Relaxed structures: SrIrNiZn

In SrIrNiZn, every Ir atom was replaced by Pd, Ag or Au. Each began in the structure of SrIrNiZn, and the atoms and the lattice relaxed within its symmetry.

SrIrNiZn (R3m), relaxed in BEEF-vdW (VASP):
{"group": "R3m", "cell": {"a": 4.307, "c": 15.664}, "sites": [["Ir", "3a", 0, 0, 0.5105], ["Ni", "3a", 0, 0, 0.1923], ["Sr", "3a", 0, 0, 0.0002], ["Zn", "3a", 0, 0, 0.8069]]}

SrPdNiZn (R3m), relaxed in PBEsol (our DFT code):
{"group": "R3m", "cell": {"a": 4.279, "c": 15.435}, "sites": [["Ni", "3a", 0, 0, 0.8098], ["Pd", "3a", 0, 0, 0.4967], ["Sr", "3a", 0, 0, 0.9964], ["Zn", "3a", 0, 0, 0.1872]]}

SrPdNiZn (R3m), relaxed in BEEF-vdW (VASP):
{"group": "R3m", "cell": {"a": 4.399, "c": 15.656}, "sites": [["Ni", "3a", 0, 0, 0.1922], ["Pd", "3a", 0, 0, 0.5044], ["Sr", "3a", 0, 0, 0.003], ["Zn", "3a", 0, 0, 0.8104]]}

SrAgNiZn (R3m), relaxed in PBEsol (our DFT code):
{"group": "R3m", "cell": {"a": 4.364, "c": 15.558}, "sites": [["Ag", "3a", 0, 0, 0.4904], ["Ni", "3a", 0, 0, 0.8114], ["Sr", "3a", 0, 0, 0.9982], ["Zn", "3a", 0, 0, 0.1901]]}

SrAgNiZn (R3m), relaxed in BEEF-vdW (VASP):
{"group": "R3m", "cell": {"a": 4.499, "c": 15.808}, "sites": [["Ag", "3a", 0, 0, 0.5139], ["Ni", "3a", 0, 0, 0.1909], ["Sr", "3a", 0, 0, 0.0003], ["Zn", "3a", 0, 0, 0.8048]]}

SrAuNiZn (R3m), relaxed in PBEsol (our DFT code) (doubtful: two programs disagree under PBEsol):
{"group": "R3m", "cell": {"a": 4.356, "c": 15.45}, "sites": [["Au", "3a", 0, 0, 0.4899], ["Ni", "3a", 0, 0, 0.8107], ["Sr", "3a", 0, 0, 0.9989], ["Zn", "3a", 0, 0, 0.1906]]}

SrAuNiZn (R3m), relaxed in BEEF-vdW (VASP):
{"group": "R3m", "cell": {"a": 4.473, "c": 15.795}, "sites": [["Au", "3a", 0, 0, 0.4819], ["Ni", "3a", 0, 0, 0.8102], ["Sr", "3a", 0, 0, 0.0017], ["Zn", "3a", 0, 0, 0.1963]]}

SrAgNiZn (R3m), held on the lattice of SrIrNiZn, relaxed in r2SCAN (our DFT code):
{"group": "R3m", "cell": {"a": 4.23, "c": 15.673}, "sites": [["Ag", "3a", 0, 0, 0.4867], ["Ni", "3a", 0, 0, 0.8088], ["Sr", "3a", 0, 0, 0.0002], ["Zn", "3a", 0, 0, 0.1944]]}

SrAgNiZn (R3m), held on the lattice of SrIrNiZn, relaxed in PBEsol (our DFT code):
{"group": "R3m", "cell": {"a": 4.211, "c": 15.453}, "sites": [["Ag", "3a", 0, 0, 0.5113], ["Ni", "3a", 0, 0, 0.1933], ["Sr", "3a", 0, 0, 0], ["Zn", "3a", 0, 0, 0.8052]]}

SrAgNiZn (R3m), held on the lattice of SrIrNiZn, relaxed in BEEF-vdW (VASP):
{"group": "R3m", "cell": {"a": 4.307, "c": 15.661}, "sites": [["Ag", "3a", 0, 0, 0.4848], ["Ni", "3a", 0, 0, 0.8049], ["Sr", "3a", 0, 0, 0.001], ["Zn", "3a", 0, 0, 0.1995]]}
